CsAuHgTe2 (Cmme)

CsAuHgTe2 was derived from CsAuZnTe2 (Cmme) by replacing Zn by Hg.

The geometry is from r2SCAN (our DFT code, 500 eV cutoff) under symmetry constraints. Values from the hybrid HSE06 (our DFT code), PBEsol (our DFT code) and the machine-learned potential MACE-MPA-0 follow a separate relaxation.

Computing times, on virtual CPUs of a shared AMD EPYC server
Method | k-points | One run
r2SCAN (our DFT code) | 5×5×4 | 2.1 min on 1 CPU
r2SCAN (GPAW) | 5×5×4 | not given
PBEsol (our DFT code) | 5×5×4 | 80 s on 1 CPU
MS2 (GPAW) | 5×5×4 | not given
mTASK (VASP) | 5×5×4 | not given
r2SCANh (VASP) | 3×3×3 | not given
HSE06 (our DFT code) | 5×5×4 | 56 s on 8 CPUs
MACE-MPA-0 | n/a | under 1 s on 1 CPU
One run is the wall time to compute the 10-atom cell from scratch, at fixed geometry with those k-points, plus any analysis of its bands, orbitals and charges, which differs between methods.

Spin-orbit coupling is left out of the properties listed below, though the crystal holds Hg and Te.

The crystal is orthorhombic (Cmme). Its primitive cell in extended XYZ format, in Å:
10
Lattice="3.5945 -7.355 0 3.5945 7.355 0 0 0 7.1814" pbc="T T T"
Hg 5.392 0 0
Hg 1.797 0 0
Te 3.594 1.624 5.597
Te 3.594 -1.624 1.585
Te 3.594 5.731 5.597
Te 3.594 -5.731 1.585
Cs 3.594 3.678 1.907
Cs 3.594 -3.678 5.275
Au 3.594 0 3.591
Au 0 0 3.591

Hg has 4 Te at 2.89 Å.

Property | Method and value
Band gap (eV) | r2SCAN gives 1.03, HSE06 gives 1.48, PBEsol gives 0.68
Formation energy (eV/atom) | r2SCAN gives −0.572, HSE06 gives −0.581, PBEsol gives −0.433, MACE-MPA-0 gives −0.509
Volume per atom (Å³) | r2SCAN gives 37.97, HSE06 gives 38.96, PBEsol gives 35.90, MACE-MPA-0 gives 39.73
Bulk modulus (GPa) | PBEsol gives 16, MACE-MPA-0 gives 15
Harmonic-mean electron mass (m_e) | r2SCAN gives 0.477, HSE06 gives 0.475, PBEsol gives 0.385
Harmonic-mean hole mass (m_e) | r2SCAN gives 0.57, HSE06 gives 0.56, PBEsol gives 0.47

In r2SCAN the gap is indirect; the conduction edge is mainly Te p and Hg s.

At 0 K, r2SCAN finds no imaginary vibration at the zone centre, though PBEsol finds a vibration that is very soft or unstable.